Relaxed structures: MgInBr3

One point defect at a time was put into MgInBr3: Mg vacancy; In-on-Mg antisite; Br vacancy (1-fold site). The perfect cell has 40 atoms. Its lattice was held, and the atoms relaxed.

MgInBr3 (Pnma), relaxed in r2SCAN:
{"group": "Pnma", "cell": {"a": 9.635, "b": 3.955, "c": 15.503}, "sites": [["Br", "4c", 0.0222, 0.75, 0.9002], ["Br", "4c", 0.1765, 0.75, 0.4983], ["Br", "4c", 0.2303, 0.25, 0.7077], ["In", "4c", 0.013, 0.25, 0.3262], ["Mg", "4c", 0.1592, 0.75, 0.0535]]}

A neutral Mg vacancy in MgInBr3 (Pnma), 40-atom cell, relaxed in r2SCAN:
39
Lattice="0 -7.9092 0 9.6346 0 0 0 3.9546 15.503" pbc="T T T"
Mg 8.085 -4.916 0.801
Mg 8.085 -1.016 0.801
Br 0.18 -6.921 1.546
Br 0.191 -2.966 1.528
In 4.565 -2.966 2.439
In 4.588 -6.921 2.473
Br 6.888 -4.884 3.136
Br 6.888 -1.048 3.136
In 8.679 0.989 4.765
Br 1.626 -4.769 4.977
Br 1.626 -1.163 4.977
Br 4.824 0.989 5.814
Br 4.83 -2.966 6.082
In 0.25 -2.966 6.355
Mg 3.446 -5.085 7.062
Mg 3.446 -0.846 7.062
Br 8.14 -4.744 7.208
Br 8.14 -1.187 7.208
Br 1.87 0.989 8.042
Br 1.9 -2.966 8.357
Mg 6.402 -2.966 8.4
Br 4.925 -4.939 9.181
Br 4.925 -0.993 9.181
Br 7.75 -2.966 10.682
In 0.245 -0.734 10.762
In 0.245 2.711 10.762
Br 7.205 0.989 11.487
Br 2.252 -2.966 12.09
Br 2.799 0.989 12.321
In 5.238 -1.121 12.402
In 5.238 3.098 12.402
Br 9.42 -0.965 13.962
Br 9.42 2.943 13.962
Mg 1.534 -2.966 14.586
Mg 1.61 0.989 14.674
Br 6.459 0.989 15.432
Br 6.531 -2.966 15.455
Br 3.119 -1.031 15.477
Br 3.119 3.009 15.477

A neutral Mg vacancy in MgInBr3 (Pnma), 40-atom cell, relaxed in PBEsol:
39
Lattice="0 -7.8266 0 9.3911 0 0 0 3.9133 15.1182" pbc="T T T"
Mg 7.865 -4.862 0.797
Mg 7.865 -1.008 0.797
Br 0.208 -2.935 1.528
Br 0.199 -6.848 1.55
In 4.345 -2.935 2.402
In 4.408 -6.848 2.45
Br 6.673 -4.822 3.108
Br 6.673 -1.048 3.108
In 8.456 0.978 4.666
Br 1.597 -4.722 4.751
Br 1.597 -1.148 4.751
Br 4.752 0.978 5.672
Br 4.728 -2.935 5.899
In 0.217 -2.935 6.141
Mg 3.335 -5.021 6.866
Mg 3.335 -0.849 6.866
Br 7.916 -4.716 7.053
Br 7.916 -1.154 7.053
Br 1.721 0.978 7.787
Br 1.851 -2.935 8.151
Mg 6.219 -2.935 8.237
Br 4.77 -4.917 9.003
Br 4.77 -0.953 9.003
In 0.28 -0.718 10.446
In 0.28 2.675 10.446
Br 7.552 -2.935 10.503
Br 7.103 0.978 11.145
Br 2.298 -2.935 11.762
Br 2.758 0.978 11.967
In 5.143 -1.121 12.156
In 5.143 3.078 12.156
Br 9.182 -0.964 13.583
Br 9.182 2.921 13.583
Mg 1.516 -2.935 14.225
Mg 1.57 0.978 14.296
Br 6.26 0.978 15.016
Br 6.329 -2.935 15.058
Br 3.102 -1.013 15.114
Br 3.102 2.97 15.114

A neutral In-on-Mg antisite in MgInBr3 (Pnma), 40-atom cell, spin-polarized, relaxed in r2SCAN:
40
Lattice="0 -7.9092 0 9.6346 0 0 0 3.9546 15.503" pbc="T T T"
Br 3.137 -4.913 0.025
Br 3.137 -1.019 0.025
Mg 8.094 -4.955 0.821
Mg 8.094 -0.977 0.821
Br 0.204 -2.966 1.527
Br 0.212 -6.921 1.563
In 4.635 -6.921 2.741
In 4.667 -2.966 2.69
Br 7.014 -4.952 3.201
Br 7.014 -0.98 3.201
Br 2.164 -4.944 4.488
Br 2.164 -0.988 4.488
In 9.42 -2.966 5.044
In 9.485 0.989 5.038
Br 4.945 0.989 6.093
Br 5.008 -2.966 6.175
Mg 3.244 -4.946 6.872
Mg 3.244 -0.986 6.872
Br 8.008 -4.8 7.694
Br 1.664 -2.966 7.687
Br 8.008 -1.132 7.694
Br 1.663 0.989 7.783
Mg 6.285 -2.966 8.603
In 6.441 0.989 8.679
Br 4.466 -4.838 9.313
Br 4.466 -1.094 9.313
In 0.261 -4.79 10.507
In 0.261 -1.142 10.507
Br 7.289 -2.966 11.02
Br 7.776 0.989 11.166
Br 2.478 0.989 12.222
Br 2.742 -2.966 12.36
In 4.985 -0.904 12.812
In 4.985 2.881 12.812
Br 9.447 -1.028 13.961
Br 9.447 3.005 13.961
Mg 1.578 -2.966 14.719
Mg 1.518 0.989 14.659
Br 6.511 -2.966 15.432
Br 6.531 0.989 15.468

A neutral In-on-Mg antisite in MgInBr3 (Pnma), 40-atom cell, spin-polarized, relaxed in PBEsol (doubtful):
40
Lattice="0 -7.8266 0 9.3911 0 0 0 3.9133 15.1182" pbc="T T T"
Br 3.111 -4.853 0.052
Br 3.111 -1.017 0.052
Mg 7.869 -4.906 0.819
Mg 7.869 -0.964 0.819
Br 0.208 -2.935 1.521
Br 0.213 -6.848 1.565
In 4.359 -6.848 2.696
In 4.383 -2.935 2.666
Br 6.801 -4.907 3.183
Br 6.801 -0.963 3.183
Br 2.075 -4.896 4.309
Br 2.075 -0.974 4.309
In 9.02 -2.935 4.861
In 9.093 0.978 4.885
Br 4.824 0.978 5.901
Br 4.887 -2.935 5.986
Mg 3.137 -4.896 6.68
Mg 3.137 -0.974 6.68
Br 7.836 -4.719 7.489
Br 1.582 -2.935 7.505
Br 7.836 -1.151 7.489
Br 1.569 0.978 7.625
Mg 6.132 -2.935 8.421
In 6.301 0.978 8.464
Br 4.35 -4.792 9.118
Br 4.35 -1.078 9.118
In 0.407 -4.729 10.275
In 0.407 -1.141 10.275
Br 7.104 -2.935 10.842
Br 7.619 0.978 10.925
Br 2.426 0.978 11.833
Br 2.752 -2.935 12.019
In 5.034 -0.875 12.466
In 5.034 2.832 12.466
Br 9.208 -1.025 13.581
Br 9.208 2.981 13.581
Mg 1.576 -2.935 14.346
Mg 1.504 0.978 14.27
Br 6.296 -2.935 15.01
Br 6.322 0.978 15.075
